Relaxed structures: Li2TlBiCl6

One point defect at a time was put into Li2TlBiCl6: Cl vacancy; Tl interstitial. The perfect cell has 30 atoms. Its lattice was held, and the atoms relaxed.

A neutral Cl vacancy in Li2TlBiCl6 (R-3), 30-atom cell, spin-polarized, relaxed in HSE06:
29
Lattice="3.3338 1.9247 7.7505 6.6675 3.8495 -7.7505 -10.0013 5.7742 0" pbc="T T T"
Cl 2.165 4.026 -5.226
Li 3.534 5.855 -3.944
Bi -0.01 7.692 -3.889
Li 6.641 3.902 -3.728
Li 0.047 4.089 -3.491
Cl -2.176 3.949 -2.46
Cl 4.463 3.877 -2.458
Cl 7.953 5.676 -2.546
Cl -2.353 7.709 -2.52
Cl 1.017 5.816 -2.229
Cl 4.238 7.52 -2.25
Tl 3.389 5.76 -0.087
Tl -3.4 5.8 0.032
Tl 9.957 5.774 0.005
Cl -4.712 7.873 2.221
Cl -1.124 9.597 2.338
Cl -1.068 1.837 2.414
Cl -7.763 5.828 2.356
Cl -1.189 5.801 2.44
Cl -4.328 3.865 2.498
Cl 2.23 7.57 2.467
Bi 0.232 3.869 3.715
Li -0.063 7.668 3.739
Bi 6.598 3.856 3.777
Li -6.556 7.478 3.881
Li -3.189 5.527 4.256
Cl 4.198 3.848 5.12
Cl -5.488 5.847 5.295
Cl -2.233 7.611 5.251

A neutral Cl vacancy in Li2TlBiCl6 (R-3), 30-atom cell, spin-polarized, relaxed in PBEsol:
29
Lattice="3.2852 1.8967 7.562 6.5704 3.7934 -7.562 -9.8556 5.6901 0" pbc="T T T"
Li 3.395 5.767 -3.807
Bi -0.013 7.592 -3.8
Li 6.54 3.824 -3.7
Li 0.053 4.003 -3.535
Cl 4.391 3.849 -2.352
Cl -2.119 3.911 -2.367
Cl -5.457 5.613 -2.362
Cl 7.789 5.58 -2.396
Cl -2.322 7.584 -2.39
Cl 1.152 9.535 -2.313
Cl 1.09 5.69 -2.235
Cl 4.196 7.489 -2.218
Tl 3.336 5.742 -0.085
Tl -0.05 0.03 0.006
Tl -3.295 5.68 0.009
Cl -1.103 1.809 2.33
Cl -7.702 5.802 2.304
Cl -4.529 7.551 2.266
Cl -1.041 9.487 2.289
Cl -4.268 3.805 2.364
Cl -1.176 5.752 2.351
Cl 5.379 5.83 2.389
Cl 2.164 7.451 2.352
Bi 0.213 3.804 3.639
Bi 6.528 3.784 3.717
Li -0.031 7.56 3.694
Li -6.493 7.38 3.837
Li -3.18 5.536 3.994
Cl 4.118 3.772 5.021

A neutral Cl vacancy in Li2TlBiCl6 (R-3), 30-atom cell, spin-polarized, relaxed in r2SCAN:
29
Lattice="3.3169 1.915 7.6801 6.6338 3.83 -7.6801 -9.9508 5.7451 0" pbc="T T T"
Cl 2.135 3.997 -5.217
Li 3.47 5.83 -3.874
Bi -0.012 7.662 -3.856
Li 6.6 3.865 -3.73
Li 0.059 4.058 -3.532
Cl 7.877 5.639 -2.481
Cl -2.339 7.666 -2.451
Cl -2.151 3.935 -2.424
Cl 4.439 3.866 -2.408
Cl -5.535 5.667 -2.429
Cl 1.056 5.767 -2.239
Cl 4.23 7.519 -2.211
Tl 3.366 5.735 -0.072
Tl -3.355 5.748 0.021
Tl 9.901 5.763 -0.002
Cl -4.637 7.741 2.23
Cl -7.753 5.829 2.331
Cl -1.078 9.563 2.322
Cl -1.102 1.83 2.373
Cl -4.305 3.847 2.444
Cl -1.193 5.797 2.405
Cl 2.196 7.537 2.405
Bi 0.241 3.843 3.664
Li -0.041 7.633 3.728
Bi 6.579 3.826 3.755
Li -6.538 7.449 3.864
Li -3.174 5.527 4.158
Cl 4.167 3.819 5.086
Cl -5.464 5.812 5.285

A neutral Tl interstitial in Li2TlBiCl6 (R-3), 30-atom cell, spin-polarized, relaxed in HSE06:
31
Lattice="3.3338 1.9247 7.7505 6.6675 3.8495 -7.7505 -10.0013 5.7742 0" pbc="T T T"
Cl 5.391 5.301 -5.683
Li 3.436 5.799 -4.29
Bi 0.031 7.698 -3.968
Li 6.62 3.881 -3.911
Li -3.267 5.767 -3.866
Bi 3.3 1.928 -3.702
Li -0.038 3.955 -3.683
Cl 4.278 7.566 -2.603
Cl 7.835 5.615 -2.549
Cl -2.243 7.843 -2.506
Cl 4.562 3.91 -2.372
Cl 1.208 5.794 -2.4
Cl -5.557 5.656 -2.33
Cl 1.004 1.94 -2.186
Cl -1.992 4.353 -2.092
Tl -3.478 6.152 -0.054
Tl 3.58 5.907 -0.041
Tl -0.153 11.027 0.023
Tl -0.068 3.735 0.205
Cl -4.373 3.858 2.257
Cl -7.794 5.801 2.29
Cl 2.162 7.595 2.422
Cl -1.151 5.912 2.505
Cl -4.535 7.726 2.527
Cl -1.134 9.473 2.55
Cl 2.404 3.991 2.56
Cl 5.472 5.804 2.56
Li 3.242 1.883 3.68
Li -3.299 5.75 3.93
Bi 0.034 3.875 3.968
Cl -5.477 5.804 5.2

A neutral Tl interstitial in Li2TlBiCl6 (R-3), 30-atom cell, spin-polarized, relaxed in PBEsol:
31
Lattice="3.2852 1.8967 7.562 6.5704 3.7934 -7.562 -9.8556 5.6901 0" pbc="T T T"
Cl 5.292 5.26 -5.552
Li 3.374 5.689 -4.042
Li 6.535 3.825 -3.857
Bi 0.019 7.58 -3.867
Li -3.242 5.696 -3.722
Bi 3.259 1.899 -3.631
Li -0.025 3.861 -3.614
Cl 7.708 5.542 -2.464
Cl 4.23 7.5 -2.488
Cl -2.247 7.711 -2.393
Cl 4.481 3.92 -2.319
Cl -5.436 5.554 -2.266
Cl 1.213 5.675 -2.305
Cl 0.95 1.876 -2.138
Cl -1.967 4.214 -2.031
Tl 3.471 5.805 -0.023
Tl -3.377 5.986 -0.022
Tl -0.158 10.958 -0.006
Tl -0.021 3.709 0.221
Cl -4.285 3.809 2.201
Cl -7.711 5.728 2.216
Cl 2.112 7.453 2.345
Cl 2.411 3.908 2.428
Cl -1.146 5.873 2.37
Cl -4.464 7.586 2.419
Cl -1.088 9.358 2.439
Cl 5.379 5.734 2.45
Li -6.633 7.547 3.661
Bi 0.033 3.834 3.81
Li -3.271 5.666 3.789
Cl -5.396 5.745 5.114

A neutral Tl interstitial in Li2TlBiCl6 (R-3), 30-atom cell, spin-polarized, relaxed in r2SCAN:
31
Lattice="3.3169 1.915 7.6801 6.6338 3.83 -7.6801 -9.9508 5.7451 0" pbc="T T T"
Cl 5.345 5.293 -5.66
Li 3.409 5.758 -4.195
Bi 0.028 7.657 -3.95
Li 6.594 3.864 -3.904
Li -3.263 5.742 -3.806
Bi 3.288 1.915 -3.671
Li -0.034 3.915 -3.663
Cl 7.789 5.58 -2.484
Cl 4.24 7.551 -2.537
Cl -2.238 7.808 -2.465
Cl 4.539 3.926 -2.355
Cl 1.215 5.747 -2.373
Cl -5.506 5.616 -2.293
Cl 0.975 1.901 -2.157
Cl -1.964 4.327 -2.074
Tl 3.51 5.844 -0.024
Tl -3.411 6.109 -0.03
Tl -0.136 11.003 0.004
Tl -0.036 3.732 0.217
Cl -4.333 3.838 2.209
Cl -7.766 5.797 2.253
Cl 2.128 7.553 2.363
Cl 2.399 3.955 2.52
Cl 5.434 5.773 2.509
Cl -1.152 5.892 2.452
Cl -4.513 7.68 2.48
Cl -1.121 9.431 2.501
Li 3.24 1.878 3.695
Bi 0.023 3.853 3.946
Li -3.288 5.723 3.874
Cl -5.444 5.78 5.164
